Relaxed structures: Hf2Ge

In Hf2Ge, one Hf atom in 16 was replaced by Sc, Y or Nb. All runs used one cell of 24 atoms, in which the atoms and the lattice relaxed.

Hf2Ge (I4/mcm), relaxed in HSE12s:
{"group": "I4/mcm", "cell": {"a": 6.638, "c": 5.278}, "sites": [["Ge", "4a", 0, 0, 0.25], ["Hf", "8h", 0.1551, 0.3449, 0.5]]}

Sc substituting for Hf in Hf2Ge (I4/mcm), 1 in 16, relaxed in r2SCAN:
{"group": "Imm2", "cell": {"a": 9.362, "b": 10.569, "c": 9.347}, "sites": [["Ge", "8e", 0.2498, 0.1252, 0.7496], ["Ge", "8e", 0.2498, 0.1249, 0.2505], ["Hf", "2a", 0, 0, 0.3441], ["Hf", "2b", 0, 0.5, 0.3445], ["Hf", "2b", 0, 0.5, 0.6553], ["Hf", "4c", 0.1543, 0.5, 0.9997], ["Hf", "4c", 0.1558, 0, 0.0009], ["Hf", "4d", 0, 0.2495, 0.1558], ["Hf", "4d", 0, 0.2508, 0.8453], ["Hf", "8e", 0.1552, 0.2511, 0.4993], ["Sc", "2a", 0, 0, 0.6549]]}

Sc substituting for Hf in Hf2Ge (I4/mcm), 1 in 16, relaxed in PBEsol:
{"group": "Imm2", "cell": {"a": 9.284, "b": 10.499, "c": 9.277}, "sites": [["Ge", "8e", 0.2496, 0.1251, 0.7496], ["Ge", "8e", 0.2499, 0.125, 0.2505], ["Hf", "2a", 0, 0, 0.3439], ["Hf", "2b", 0, 0.5, 0.3444], ["Hf", "2b", 0, 0.5, 0.6554], ["Hf", "4c", 0.1545, 0.5, 0.9997], ["Hf", "4c", 0.1559, 0, 0.0009], ["Hf", "4d", 0, 0.2495, 0.1558], ["Hf", "4d", 0, 0.2509, 0.8454], ["Hf", "8e", 0.1553, 0.2511, 0.4994], ["Sc", "2a", 0, 0, 0.6549]]}

Sc substituting for Hf in Hf2Ge (I4/mcm), 1 in 16, relaxed in HSE06:
{"group": "Imm2", "cell": {"a": 9.403, "b": 10.563, "c": 9.382}, "sites": [["Ge", "8e", 0.2498, 0.1249, 0.2504], ["Ge", "8e", 0.25, 0.1251, 0.7497], ["Hf", "2a", 0, 0, 0.3445], ["Hf", "2b", 0, 0.5, 0.3447], ["Hf", "2b", 0, 0.5, 0.655], ["Hf", "4c", 0.154, 0.5, 0.9997], ["Hf", "4c", 0.1554, 0, 0.0008], ["Hf", "4d", 0, 0.2495, 0.1557], ["Hf", "4d", 0, 0.2507, 0.8454], ["Hf", "8e", 0.1549, 0.2509, 0.4993], ["Sc", "2a", 0, 0, 0.6549]]}

Sc substituting for Hf in Hf2Ge (I4/mcm), 1 in 16, relaxed in HSE12s:
{"group": "Imm2", "cell": {"a": 9.411, "b": 10.571, "c": 9.39}, "sites": [["Ge", "8e", 0.2498, 0.1249, 0.2504], ["Ge", "8e", 0.25, 0.3748, 0.2497], ["Hf", "2a", 0, 0, 0.3442], ["Hf", "2b", 0, 0.5, 0.3445], ["Hf", "2b", 0, 0.5, 0.6551], ["Hf", "4c", 0.1541, 0.5, 0.9997], ["Hf", "4c", 0.1556, 0, 0.0008], ["Hf", "4d", 0, 0.2495, 0.1558], ["Hf", "4d", 0, 0.2507, 0.8452], ["Hf", "8e", 0.1551, 0.2508, 0.4994], ["Sc", "2a", 0, 0, 0.6551]]}

Y substituting for Hf in Hf2Ge (I4/mcm), 1 in 16, relaxed in r2SCAN:
{"group": "Imm2", "cell": {"a": 9.426, "b": 10.618, "c": 9.366}, "sites": [["Ge", "8e", 0.2465, 0.3732, 0.2501], ["Ge", "8e", 0.2499, 0.1248, 0.2511], ["Hf", "2a", 0, 0, 0.3392], ["Hf", "2b", 0, 0.5, 0.345], ["Hf", "2b", 0, 0.5, 0.6557], ["Hf", "4c", 0.1534, 0.5, 0.9997], ["Hf", "4c", 0.1561, 0, 0.0016], ["Hf", "4d", 0, 0.2485, 0.1557], ["Hf", "4d", 0, 0.2519, 0.8456], ["Hf", "8e", 0.1555, 0.2529, 0.4991], ["Y", "2a", 0, 0, 0.6534]]}

Y substituting for Hf in Hf2Ge (I4/mcm), 1 in 16, relaxed in PBEsol:
{"group": "Imm2", "cell": {"a": 9.349, "b": 10.544, "c": 9.289}, "sites": [["Ge", "8e", 0.2466, 0.3734, 0.25], ["Ge", "8e", 0.25, 0.1248, 0.2512], ["Hf", "2a", 0, 0, 0.339], ["Hf", "2b", 0, 0.5, 0.345], ["Hf", "2b", 0, 0.5, 0.6561], ["Hf", "4c", 0.1535, 0.5, 0.9997], ["Hf", "4c", 0.1562, 0, 0.0014], ["Hf", "4d", 0, 0.2483, 0.1557], ["Hf", "4d", 0, 0.2517, 0.8454], ["Hf", "8e", 0.1555, 0.253, 0.4993], ["Y", "2a", 0, 0, 0.6531]]}

Y substituting for Hf in Hf2Ge (I4/mcm), 1 in 16, relaxed in HSE06:
{"group": "Imm2", "cell": {"a": 9.461, "b": 10.611, "c": 9.405}, "sites": [["Ge", "8e", 0.2467, 0.3734, 0.2502], ["Ge", "8e", 0.2498, 0.1248, 0.2509], ["Hf", "2a", 0, 0, 0.34], ["Hf", "2b", 0, 0.5, 0.3451], ["Hf", "2b", 0, 0.5, 0.6552], ["Hf", "4c", 0.1534, 0.5, 0.9996], ["Hf", "4c", 0.1557, 0, 0.0015], ["Hf", "4d", 0, 0.2487, 0.1556], ["Hf", "4d", 0, 0.2519, 0.846], ["Hf", "8e", 0.1552, 0.2526, 0.499], ["Y", "2a", 0, 0, 0.6538]]}

Y substituting for Hf in Hf2Ge (I4/mcm), 1 in 16, relaxed in HSE12s:
{"group": "Imm2", "cell": {"a": 9.469, "b": 10.619, "c": 9.412}, "sites": [["Ge", "8e", 0.2468, 0.3733, 0.2502], ["Ge", "8e", 0.2498, 0.1248, 0.2509], ["Hf", "2a", 0, 0, 0.3399], ["Hf", "2b", 0, 0.5, 0.3449], ["Hf", "2b", 0, 0.5, 0.6553], ["Hf", "4c", 0.1535, 0.5, 0.9996], ["Hf", "4c", 0.1558, 0, 0.0016], ["Hf", "4d", 0, 0.2488, 0.1558], ["Hf", "4d", 0, 0.2519, 0.8457], ["Hf", "8e", 0.1553, 0.2526, 0.499], ["Y", "2a", 0, 0, 0.654]]}

Nb substituting for Hf in Hf2Ge (I4/mcm), 1 in 16, relaxed in r2SCAN:
{"group": "Imm2", "cell": {"a": 9.281, "b": 10.55, "c": 9.327}, "sites": [["Ge", "8e", 0.2473, 0.1238, 0.7489], ["Ge", "8e", 0.2494, 0.125, 0.2501], ["Hf", "2a", 0, 0, 0.3516], ["Hf", "2b", 0, 0.5, 0.344], ["Hf", "2b", 0, 0.5, 0.6553], ["Hf", "4c", 0.1555, 0, 0.9995], ["Hf", "4c", 0.1564, 0.5, 0.0002], ["Hf", "4d", 0, 0.2494, 0.844], ["Hf", "4d", 0, 0.251, 0.1543], ["Hf", "8e", 0.156, 0.2508, 0.5], ["Nb", "2a", 0, 0, 0.6567]]}

Nb substituting for Hf in Hf2Ge (I4/mcm), 1 in 16, relaxed in PBEsol:
{"group": "Imm2", "cell": {"a": 9.206, "b": 10.488, "c": 9.256}, "sites": [["Ge", "8e", 0.2471, 0.1239, 0.7489], ["Ge", "8e", 0.2493, 0.125, 0.25], ["Hf", "2a", 0, 0, 0.3521], ["Hf", "2b", 0, 0.5, 0.3438], ["Hf", "2b", 0, 0.5, 0.6553], ["Hf", "4c", 0.1555, 0, 0.9995], ["Hf", "4c", 0.1566, 0.5, 0.0001], ["Hf", "4d", 0, 0.2495, 0.844], ["Hf", "4d", 0, 0.2512, 0.1544], ["Hf", "8e", 0.1561, 0.2508, 0.5], ["Nb", "2a", 0, 0, 0.6571]]}

Nb substituting for Hf in Hf2Ge (I4/mcm), 1 in 16, relaxed in HSE06:
{"group": "Imm2", "cell": {"a": 9.307, "b": 10.546, "c": 9.358}, "sites": [["Ge", "8e", 0.2468, 0.1237, 0.7488], ["Ge", "8e", 0.2495, 0.1251, 0.2501], ["Hf", "2a", 0, 0, 0.352], ["Hf", "2b", 0, 0.5, 0.3442], ["Hf", "2b", 0, 0.5, 0.6551], ["Hf", "4c", 0.1553, 0, 0.9994], ["Hf", "4c", 0.1563, 0.5, 0.0002], ["Hf", "4d", 0, 0.2493, 0.8441], ["Hf", "4d", 0, 0.2511, 0.1542], ["Hf", "8e", 0.1559, 0.2509, 0.5001], ["Nb", "2a", 0, 0, 0.6566]]}

Nb substituting for Hf in Hf2Ge (I4/mcm), 1 in 16, relaxed in HSE12s:
{"group": "Imm2", "cell": {"a": 9.314, "b": 10.551, "c": 9.365}, "sites": [["Ge", "8e", 0.2468, 0.1237, 0.7488], ["Ge", "8e", 0.2495, 0.125, 0.2501], ["Hf", "2a", 0, 0, 0.3519], ["Hf", "2b", 0, 0.5, 0.344], ["Hf", "2b", 0, 0.5, 0.6553], ["Hf", "4c", 0.1555, 0, 0.9994], ["Hf", "4c", 0.1565, 0.5, 0.0003], ["Hf", "4d", 0, 0.2492, 0.8439], ["Hf", "4d", 0, 0.251, 0.1544], ["Hf", "8e", 0.1561, 0.2508, 0.5001], ["Nb", "2a", 0, 0, 0.6568]]}
